Relaxed structures: MnAlO3

One point defect at a time was put into MnAlO3: O vacancy (site 3 of 3); Al vacancy. The perfect cell has 30 atoms. Its lattice was held, and the atoms relaxed.

MnAlO3 (P-1), spin-polarized, relaxed in PBE:
{"group": "P-1", "cell": {"a": 4.809, "b": 4.945, "c": 5.187, "alpha": 64.35, "beta": 88.61, "gamma": 62.7}, "sites": [["Al", "2i", 0.1507, 0.6983, 0.4588], ["Mn", "2i", 0.3606, 0.2769, 0.0583], ["O", "2i", 0.0968, 0.1395, 0.286], ["O", "2i", 0.2114, 0.2381, 0.7401], ["O", "2i", 0.4481, 0.5006, 0.2521]]}

A neutral O vacancy (site 3 of 3) in MnAlO3 (P-1), 30-atom cell, spin-polarized, relaxed in PBE:
29
Lattice="-2.6424 1.8774 -4.6011 4.6978 -2.5336 -4.5089 -7.0876 -4.3766 0.0267" pbc="T T T"
Mn -2.623 -3.7 -8.782
O -1.682 -2.167 -7.894
O 0.524 -1.07 -7.899
O -4.203 -3.688 -7.81
Al -4.939 -5.183 -6.99
Al -0.122 -2.49 -6.736
Al -4.995 -2.363 -6.639
O -5.702 -3.863 -5.85
O -0.912 -3.825 -5.767
O -3.305 -2.077 -5.827
O -3.456 -5.356 -5.65
O 1.36 -2.132 -5.691
Mn -7.37 -3.817 -4.869
Mn -2.505 -3.88 -4.799
Mn -2.502 -1.118 -4.293
Mn 2.224 -1.128 -4.287
O -3.879 -4.093 -3.369
O -1.698 -2.884 -3.38
O -1.588 0.338 -3.412
O -6.445 -2.878 -3.3
O -4.148 -1.25 -3.282
O 0.751 -1.229 -3.145
Al -0.134 -2.684 -2.519
Al -4.837 -2.708 -2.435
Al -7.176 -4.181 -2.089
O -0.821 -1.321 -1.297
O -5.556 -3.973 -1.131
O -3.304 -2.841 -1.11
Mn -2.37 -1.347 -0.265

A neutral Al vacancy in MnAlO3 (P-1), 30-atom cell, spin-polarized, relaxed in PBE:
29
Lattice="-2.6424 1.8774 -4.6011 4.6978 -2.5336 -4.5089 -7.0876 -4.3766 0.0267" pbc="T T T"
Mn -2.756 -3.629 -8.968
O -1.823 -2.233 -8.09
O 0.475 -0.73 -8.087
O -4.247 -3.703 -7.796
Al 2.09 -0.851 -7.056
Al -4.981 -2.34 -6.641
O -3.326 -2.188 -5.779
O -5.631 -4.046 -5.707
O -1.195 -0.841 -5.689
O -3.393 -5.327 -5.642
O -0.832 -4.226 -5.581
O 1.644 -2.372 -5.482
Mn -7.338 -3.912 -4.785
Mn -2.462 -3.852 -4.782
Mn -2.512 -1.125 -4.358
Mn 2.286 -1.139 -4.313
O -4.195 -0.989 -3.556
O -6.499 -2.694 -3.458
O -3.918 -4.011 -3.342
O -1.64 -2.893 -3.325
O 0.697 -1.125 -3.262
O -1.635 0.307 -3.331
Al -4.834 -2.434 -2.631
Al 0.063 -2.736 -2.458
Al -0.125 0.118 -2.014
O -3.317 -2.812 -1.151
O -0.838 -1.393 -1.226
O -5.588 -4.174 -1.057
Mn -2.364 -1.41 -0.081
